Tetragonal NaInClBr from first principles

This crystal was built from TlInClBr (P4mm; itself made from TlBr by substitution) by replacing Tl by K, then replacing K by Na.

Method
VASP relaxed the cell in PBEsol, with PBE PAW potentials (Na_pv, Cl, Br, In_d), a 450 eV cutoff, Gaussian smearing of 0.02 eV. That geometry also served for G0W0@PBE (ABINIT). A copy was also relaxed with the machine-learned potential MACE-MPA-0.

Computing times, on virtual CPUs of a shared server
Method | k-points | One run
PBEsol (VASP) | 7×7×4 | not given
r2SCAN (GPAW) | 7×7×4 | 3.3 min on 2 CPUs
HSE06@PBE (GPAW) | 4×4×2 | 63 s on 2 CPUs
G0W0@PBE (ABINIT) | 3×3×2 | not given
MACE-MPA-0 | n/a | under 1 s on 1 CPU
One run is the wall time to compute the 4-atom cell from scratch, at fixed geometry with those k-points, plus any analysis of its bands, orbitals and charges, which differs between methods.

A machine-learned potential finds that this structure, once disturbed, distorts and gains at least 36 meV per atom. The G0W0@PBE k-mesh misses a band edge, which was reached by a step of 0.72 eV along the PBEsol bands. The formation energy's elemental references include the Br2 molecule. In PBEsol, the valence edge lies off the points of symmetry and was only roughly located, which at times puts the hole mass 10% or more off.

Structure
data_NaInClBr
_symmetry_space_group_name_H-M 'P4mm'
_symmetry_Int_Tables_number 99
_cell_length_a 3.651
_cell_length_b 3.651
_cell_length_c 7.63
_cell_angle_alpha 90
_cell_angle_beta 90
_cell_angle_gamma 90
loop_
_atom_site_label
_atom_site_fract_x
_atom_site_fract_y
_atom_site_fract_z
Cl1 0.5 0.5 0.7891
Br1 0.5 0.5 0.2461
In1 0 0 0.4992
Na1 0 0 0.9656

Properties
Property | Method and value
Band gap (eV) | PBEsol gives 2.04, G0W0@PBE gives 3.40
Formation energy (eV/atom) | PBEsol gives −1.165, MACE-MPA-0 gives −1.253
Volume per atom (Å³) | PBEsol gives 25.43, MACE-MPA-0 gives 31.31
Harmonic-mean hole mass (m_e) | PBEsol gives 0.86
Mean electronic permittivity | PBEsol gives 4.94

In PBEsol the gap is indirect; the valence edge is mainly Br p, Cl p and In s.

Stability
At 0 K, PBEsol finds a vibration that is very soft or unstable.